Relaxed structures: TaNbW4Mo2

In TaNbW4Mo2, every Nb atom was replaced by Ti, V or Hf. Each began in the structure of TaNbW4Mo2, and the atoms and the lattice relaxed within its symmetry.

TaNbW4Mo2 (P-4m2), relaxed in r2SCAN+D3(BJ):
{"group": "P-4m2", "cell": {"a": 4.496, "c": 6.352}, "sites": [["Mo", "2g", 0, 0.5, 0.7497], ["Nb", "1c", 0.5, 0.5, 0.5], ["Ta", "1a", 0, 0, 0], ["W", "1b", 0.5, 0.5, 0], ["W", "1d", 0, 0, 0.5], ["W", "2g", 0, 0.5, 0.2504]]}

TaTiW4Mo2 (P-4m2), relaxed in PBEsol:
{"group": "P-4m2", "cell": {"a": 4.462, "c": 6.309}, "sites": [["Mo", "2g", 0, 0.5, 0.7482], ["Ta", "1a", 0, 0, 0], ["Ti", "1c", 0.5, 0.5, 0.5], ["W", "1b", 0.5, 0.5, 0], ["W", "1d", 0, 0, 0.5], ["W", "2g", 0, 0.5, 0.2515]]}

TaTiW4Mo2 (P-4m2), relaxed in r2SCAN+D3(BJ):
{"group": "P-4m2", "cell": {"a": 4.468, "c": 6.322}, "sites": [["Mo", "2g", 0, 0.5, 0.7484], ["Ta", "1a", 0, 0, 0], ["Ti", "1c", 0.5, 0.5, 0.5], ["W", "1b", 0.5, 0.5, 0], ["W", "1d", 0, 0, 0.5], ["W", "2g", 0, 0.5, 0.2513]]}

TaVW4Mo2 (P-4m2), relaxed in r2SCAN+D3(BJ):
{"group": "P-4m2", "cell": {"a": 4.447, "c": 6.283}, "sites": [["Mo", "2g", 0, 0.5, 0.7455], ["Ta", "1a", 0, 0, 0], ["V", "1c", 0.5, 0.5, 0.5], ["W", "1b", 0.5, 0.5, 0], ["W", "1d", 0, 0, 0.5], ["W", "2g", 0, 0.5, 0.2551]]}

TaHfW4Mo2 (P-4m2), relaxed in PBEsol:
{"group": "P-4m2", "cell": {"a": 4.508, "c": 6.378}, "sites": [["Hf", "1c", 0.5, 0.5, 0.5], ["Mo", "2g", 0, 0.5, 0.7527], ["Ta", "1a", 0, 0, 0], ["W", "1b", 0.5, 0.5, 0], ["W", "1d", 0, 0, 0.5], ["W", "2g", 0, 0.5, 0.2465]]}

TaHfW4Mo2 (P-4m2), relaxed in r2SCAN+D3(BJ):
{"group": "P-4m2", "cell": {"a": 4.515, "c": 6.392}, "sites": [["Hf", "1c", 0.5, 0.5, 0.5], ["Mo", "2g", 0, 0.5, 0.7528], ["Ta", "1a", 0, 0, 0], ["W", "1b", 0.5, 0.5, 0], ["W", "1d", 0, 0, 0.5], ["W", "2g", 0, 0.5, 0.2463]]}
